Tetragonal ZrFe2Pd9 from first principles

This crystal was built from ZrMn2Pd9 (P4/mmm) by replacing Mn by Fe.

Method
The geometry is from PBEsol (VASP, 500 eV cutoff) under symmetry constraints. Single-point runs followed with r2SCAN (Quantum ESPRESSO) and TASK (VASP). Values from the machine-learned potential PET-OMat-S follow a separate relaxation.

Computing times, on virtual CPUs of a shared Intel Xeon server
Method | k-points | One run
PBEsol (VASP) | 8×8×3 | not given
r2SCAN (Quantum ESPRESSO) | 8×8×3 | 25 min on 16 CPUs
TASK (VASP) | 8×8×3 | not given
PET-OMat-S | n/a | under 1 s on 1 CPU
One run is the wall time to compute the 12-atom cell from scratch, at fixed geometry with those k-points, plus any analysis of its bands, orbitals and charges, which differs between methods.

TASK is a meta-GGA for band gaps, whose exchange depends strongly on the kinetic energy density, with LDA correlation. The density of states is a broadened average over interpolated bands, and can be 20% or more from the value at the Fermi level itself. The spins were started parallel, and another order may lie lower.

Structure
{"space_group": "P4/mmm (No. 123)", "abc_angstrom": [3.884, 3.884, 11.605], "angles": [90, 90, 90], "sites": [["Fe", "2g", 0, 0, 0.3395], ["Zr", "1a", 0, 0, 0], ["Pd", "1c", 0.5, 0.5, 0], ["Pd", "2e", 0, 0.5, 0.5], ["Pd", "2h", 0.5, 0.5, 0.3368], ["Pd", "4i", 0, 0.5, 0.1739]]}

Properties
Property | Method and value
Formation energy (eV/atom) | PBEsol gives −0.327, PET-OMat-S gives −0.347
Spin moment per atom (μB) | PBEsol gives 0.71, r2SCAN gives 0.77, TASK gives 0.75
Volume per atom (Å³) | PBEsol gives 14.59, PET-OMat-S gives 15.25
Bulk modulus (GPa) | PET-OMat-S gives 161
Density of states within 0.4 eV of E_F (states/eV per atom) | PBEsol gives 0.87, r2SCAN gives 0.51, TASK gives 0.52

It has no band gap in PBEsol, and the states at the Fermi level are mainly Pd d and Fe d.

Stability
At 0 K, PET-OMat-S finds no imaginary vibration in a supercell of 48 atoms.